Relaxed structures: Nb2CSb

Films of Nb2CSb with (11-20) faces were cut to different thicknesses. Each has the bulk's composition, and bare surfaces. Indices refer to the conventional cell of the ordered crystal (P63/mmc). The in-plane lattice was held at the bulk's, and all atoms relaxed.

The (11-20) surface of Nb2CSb (P63/mmc), 5.0 Å film, relaxed in r2SCAN:
24
Lattice="12.8741 0 0 0 5.8625 0 0 0 16.3176" pbc="T T F"
Sb 3.219 0.665 6.09
Sb 9.656 5.197 6.09
C 0 2.931 6.638
C 6.437 2.931 6.638
Nb 7.42 1.081 6.665
Nb 11.891 1.081 6.665
Nb 0.983 4.781 6.665
Nb 5.454 4.781 6.665
C 0 0 8.159
C 6.437 0 8.159
Sb 9.656 1.782 8.159
Nb 1.308 2.005 8.159
Nb 5.129 2.005 8.159
Nb 7.745 3.857 8.159
Nb 11.566 3.857 8.159
Sb 3.219 4.081 8.159
Nb 7.42 1.081 9.652
Nb 11.891 1.081 9.652
C 0 2.931 9.68
C 6.437 2.931 9.68
Nb 0.983 4.781 9.652
Nb 5.454 4.781 9.652
Sb 3.219 0.665 10.228
Sb 9.656 5.197 10.228

The (11-20) surface of Nb2CSb (P63/mmc), 5.0 Å film, relaxed in PBEsol:
24
Lattice="13.0205 0 0 0 5.747 0 0 0 16.3176" pbc="T T F"
Sb 3.255 0.688 6.173
Sb 9.765 5.059 6.173
Nb 7.522 1.057 6.681
Nb 12.009 1.057 6.681
C 0 2.874 6.651
C 6.51 2.874 6.651
Nb 1.012 4.69 6.681
Nb 5.498 4.69 6.681
C 0 0 8.159
C 6.51 0 8.159
Sb 9.765 1.767 8.159
Nb 1.301 1.944 8.159
Nb 5.209 1.944 8.159
Nb 7.811 3.803 8.159
Nb 11.72 3.803 8.159
Sb 3.255 3.98 8.159
Nb 7.522 1.057 9.637
Nb 12.009 1.057 9.637
Nb 1.012 4.69 9.637
Nb 5.498 4.69 9.637
C 0 2.874 9.667
C 6.51 2.874 9.667
Sb 3.255 0.688 10.144
Sb 9.765 5.059 10.144

The (11-20) surface of Nb2CSb (P63/mmc), 6.6 Å film, relaxed in r2SCAN:
32
Lattice="12.8741 0 0 0 5.8625 0 0 0 17.9763" pbc="T T F"
Sb 3.219 0.647 6.094
Sb 9.656 5.216 6.094
Nb 7.396 1.041 6.634
Nb 11.915 1.041 6.634
C 0 2.931 6.639
C 6.437 2.931 6.639
Nb 0.959 4.821 6.634
Nb 5.478 4.821 6.634
Sb 9.656 1.91 8.016
Sb 3.219 3.953 8.016
C 0 0 8.229
C 6.437 0 8.229
Nb 1.195 1.969 8.211
Nb 5.242 1.969 8.211
Nb 7.632 3.894 8.211
Nb 11.679 3.894 8.211
C 0 2.931 9.748
C 6.437 2.931 9.748
Nb 7.632 0.962 9.765
Nb 11.679 0.962 9.765
Nb 1.195 4.9 9.765
Nb 5.242 4.9 9.765
Sb 3.219 1.022 9.96
Sb 9.656 4.841 9.96
C 0 0 11.338
C 6.437 0 11.338
Nb 0.959 1.89 11.342
Nb 5.478 1.89 11.342
Nb 7.396 3.973 11.342
Nb 11.915 3.973 11.342
Sb 9.656 2.284 11.882
Sb 3.219 3.578 11.882

The (11-20) surface of Nb2CSb (P63/mmc), 6.6 Å film, relaxed in PBEsol:
32
Lattice="13.0205 0 0 0 5.747 0 0 0 17.9763" pbc="T T F"
Sb 3.255 0.677 6.207
Sb 9.765 5.07 6.207
Nb 7.498 1.015 6.666
Nb 12.033 1.015 6.666
C 0 2.874 6.672
C 6.51 2.874 6.672
Nb 0.988 4.732 6.666
Nb 5.523 4.732 6.666
Sb 9.765 1.878 8.022
Sb 3.255 3.869 8.022
C 0 0 8.237
C 6.51 0 8.237
Nb 1.202 1.915 8.221
Nb 5.308 1.915 8.221
Nb 7.712 3.832 8.221
Nb 11.818 3.832 8.221
C 0 2.874 9.739
C 6.51 2.874 9.739
Nb 7.712 0.958 9.756
Nb 11.818 0.958 9.756
Nb 1.202 4.789 9.756
Nb 5.308 4.789 9.756
Sb 3.255 0.995 9.954
Sb 9.765 4.752 9.954
C 0 0 11.305
C 6.51 0 11.305
Nb 0.988 1.859 11.31
Nb 5.523 1.859 11.31
Nb 7.498 3.888 11.31
Nb 12.033 3.888 11.31
Sb 9.765 2.197 11.769
Sb 3.255 3.55 11.769

The (11-20) surface of Nb2CSb (P63/mmc), 8.3 Å film, relaxed in r2SCAN:
40
Lattice="12.8741 0 0 0 5.8625 0 0 0 19.6351" pbc="T T F"
Sb 3.219 0.616 6.034
Sb 9.656 5.247 6.034
Nb 7.398 1.069 6.611
Nb 11.913 1.069 6.611
C 0 2.931 6.58
C 6.437 2.931 6.58
Nb 0.961 4.793 6.611
Nb 5.476 4.793 6.611
Sb 9.656 1.924 8.023
Sb 3.219 3.938 8.023
C 0 0 8.196
C 6.437 0 8.196
Nb 1.159 1.975 8.198
Nb 5.278 1.975 8.198
Nb 7.596 3.888 8.198
Nb 11.716 3.888 8.198
Sb 3.219 0.955 9.818
Nb 7.549 0.966 9.818
Nb 11.762 0.966 9.818
C 0 2.931 9.818
C 6.437 2.931 9.818
Nb 1.112 4.897 9.818
Nb 5.325 4.897 9.818
Sb 9.656 4.907 9.818
C 0 0 11.439
C 6.437 0 11.439
Nb 1.159 1.975 11.438
Nb 5.278 1.975 11.438
Nb 7.596 3.888 11.438
Nb 11.716 3.888 11.438
Sb 9.656 1.924 11.612
Sb 3.219 3.938 11.612
Nb 7.398 1.069 13.025
Nb 11.913 1.069 13.025
Nb 0.961 4.793 13.025
Nb 5.476 4.793 13.025
C 0 2.931 13.055
C 6.437 2.931 13.055
Sb 3.219 0.616 13.601
Sb 9.656 5.247 13.601

The (11-20) surface of Nb2CSb (P63/mmc), 8.3 Å film, relaxed in PBEsol:
40
Lattice="13.0205 0 0 0 5.747 0 0 0 19.6351" pbc="T T F"
Sb 3.255 0.671 6.183
Sb 9.765 5.076 6.183
C 0 2.874 6.628
C 6.51 2.874 6.628
Nb 7.506 1.037 6.664
Nb 12.025 1.037 6.664
Nb 0.996 4.71 6.664
Nb 5.515 4.71 6.664
Sb 9.765 1.893 8.054
Sb 3.255 3.854 8.054
C 0 0 8.222
C 6.51 0 8.222
Nb 1.172 1.926 8.22
Nb 5.339 1.926 8.22
Nb 7.682 3.821 8.22
Nb 11.849 3.821 8.22
Sb 3.255 0.938 9.818
Nb 7.633 0.957 9.818
Nb 11.898 0.957 9.818
C 0 2.874 9.818
C 6.51 2.874 9.818
Nb 1.123 4.79 9.818
Nb 5.388 4.79 9.818
Sb 9.765 4.809 9.818
C 0 0 11.413
C 6.51 0 11.413
Nb 1.172 1.926 11.415
Nb 5.339 1.926 11.415
Nb 7.682 3.821 11.415
Nb 11.849 3.821 11.415
Sb 9.765 1.893 11.581
Sb 3.255 3.854 11.581
Nb 7.506 1.037 12.971
Nb 12.025 1.037 12.971
C 0 2.874 13.007
C 6.51 2.874 13.007
Nb 0.996 4.71 12.971
Nb 5.515 4.71 12.971
Sb 3.255 0.671 13.452
Sb 9.765 5.076 13.452
